Computed properties of CsNa2Sb (R3m)

This crystal was built from CsNa2P (R3m) by replacing P by Sb.

The geometry is from r2SCAN (VASP, 450 eV cutoff) under symmetry constraints. Single-point runs followed with the hybrid HSE06 (VASP).

Computing times, on virtual CPUs of a shared Intel Xeon server
Method | k-points | One run
r2SCAN (VASP) | 9×9×9 | 3.6 min on 1 CPU
revTPSS (VASP) | 9×9×9 | 7.1 min on 1 CPU
SCAN0 (VASP) | 5×5×5 | 3.1 min on 8 CPUs
HSE06 (VASP) | 3×3×3 | 4.4 min on 1 CPU
One run is the wall time to compute the 4-atom cell from scratch, at fixed geometry with those k-points, plus any analysis of its bands, orbitals and charges, which differs between methods. Semilocal runs correct the energies, forces and stresses of HSE06 (VASP) for a coarse k-mesh, and a single run's time leaves them out.

Spin-orbit coupling is left out of the gap, though the crystal holds Sb. A mobility here is the drift mobility that phonons alone allow, with no impurities, defects or alloy disorder; a Hall mobility can be 0.6 to 2 times that. It is from the Boltzmann equation at the r2SCAN geometry, with bands fitted to a separate HSE06 run and spin–orbit coupling added. The phonons and couplings are PBEsol's, as the program for them takes no meta-GGA. The phonons are adjusted to match the speeds of sound and zone-centre vibrations of r2SCAN (VASP), and PBEsol's permittivity is lowered by a rule tuned to measured ones. In tests with r2SCAN the mobility was 0.7 to 1.2 times the highest measured one for the purest crystals (Si, Ge, GaAs and InP). Across 33 crystals this ratio was typically 1.3, as it was with PBEsol, and between 0.8 and 5 in four cases out of five. A change of under about 10% can be numerical. The HSE06 k-mesh is coarse, which can put its gap about 0.05 eV off.

The crystal is trigonal, R3m (No. 160, hexagonal axes), with a = 5.406 Å, c = 20.478 Å. Its sites are Na 3a (0, 0, 0.8227), 3a (0, 0, 0.5281); Sb 3a (0, 0, 0.1952); Cs 3a (0, 0, 0.9990).

Band gap (eV): r2SCAN gives 0.51, HSE06 gives 0.66
Formation energy (eV/atom): r2SCAN gives −0.537
Volume per atom (Å³): r2SCAN gives 43.19
Electron mobility at 300 K (mean over directions), in cm²/(V s): r2SCAN gives 326

In r2SCAN the gap is indirect; the valence edge is mainly Sb p; the conduction edge is mainly Sb s, Na s and Cs s. SCAN0 typically makes a semiconductor's gap 0.7 eV too wide. The hybrid SCAN0 in the program VASP disagrees on the band gap, giving 1.34 eV. LDA in the program VASP disagrees on the band gap, giving 0.11 eV. MS-B86bl in the program VASP has no result, as its relaxation didn't settle in 14 steps.

At 0 K, r2SCAN finds no imaginary vibration at the zone centre.